Computed properties of CrAs2 (Pa-3)

CrAs2 was derived from CrAs2 (C2/m) by relaxing it anew from the pyrite structure.

VASP relaxed the cell in r2SCAN, with PBE PAW potentials (Cr, As), a 450 eV cutoff, Gaussian smearing of 0.1 eV. That geometry also served for the hybrid HSE06 (VASP) and PBEsol+SOC (VASP). A copy was also relaxed with PBEsol (VASP).

Computing times, on virtual CPUs of a shared Intel Xeon server
Method | k-points | One run
r2SCAN (VASP) | 5×5×5 | not given
r2SCAN (GPAW) | 5×5×5 | 2 min on 8 CPUs
PBEsol (VASP) | 5×5×5 | not given
PBEsol+SOC (VASP) | 5×5×5 | not given
rSCAN (VASP) | 5×5×5 | not given
OFR2 (VASP) | 5×5×5 | not given
HSE06 (VASP) | 6×6×6 | not given
PBEsol+DMFT (w2dynamics) | 6×6×6 | not given
One run is the wall time to compute the 12-atom cell from scratch, at fixed geometry with those k-points, plus any analysis of its bands, orbitals and charges, which differs between methods. HSE06 (VASP) takes its exact exchange from every second k-point along each axis. DMFT's k-points and times are for primitive cells, which can have fewer atoms, and one run covers its bands and all the iterations of its loop.

r2SCAN tends to overstate a metal's moments. HSE06 tends to make a metal's bands too wide and its moments too large, so a GGA is often nearer to measurement. The density of states is a broadened average over interpolated bands, and can be 20% or more from the value at the Fermi level itself. The spins were started parallel, and another order may lie lower.

The crystal is cubic (Pa-3). Its primitive cell in POSCAR format:
CrAs2
1.0
6.0978 0 0
0 6.0978 0
0 0 6.0978
Cr As
4 8
Direct
0 0 0
0.5 0 0.5
0 0.5 0.5
0.5 0.5 0
0.386 0.386 0.386
0.114 0.614 0.886
0.614 0.886 0.114
0.886 0.114 0.614
0.614 0.614 0.614
0.886 0.386 0.114
0.386 0.114 0.886
0.114 0.886 0.386

Property | r2SCAN | HSE06 | PBEsol | PBEsol+SOC
Formation energy (eV/atom) | −0.077 | n/a | 0.114 | n/a
Spin moment per atom (μB) | 0.98 | 1.07 | 0.86 | 0.90
Volume per atom (Å³) | 18.89 | n/a | 17.94 | n/a
Density of states within 0.4 eV of E_F (states/eV per atom) | 0.77 | 0.60 | 0.83 | 0.87

It has no band gap in r2SCAN, and the states at the Fermi level are mainly As p and Cr d. It has none in HSE06 either. Dynamical mean-field theory (PBEsol+DMFT in w2dynamics; U = 4.5 eV and J = 0.7 eV on Cr d; a static U of 2 eV on As p) describes the paramagnet at 600 K. Such results depend on U and J, and some true Mott insulators stay metals. The paramagnet is a bad metal, in which d electrons of Cr scatter too strongly to form quasiparticles, so it has no mass enhancement. It has unscreened d moments of up to 3.2 μB.

At 0 K, the machine-learned potential PET-OMat-S finds it unstable, with imaginary vibration at the zone centre (down to 116i cm⁻¹). In r2SCAN another structure, of space group Pnnm, lies 160 meV/atom lower.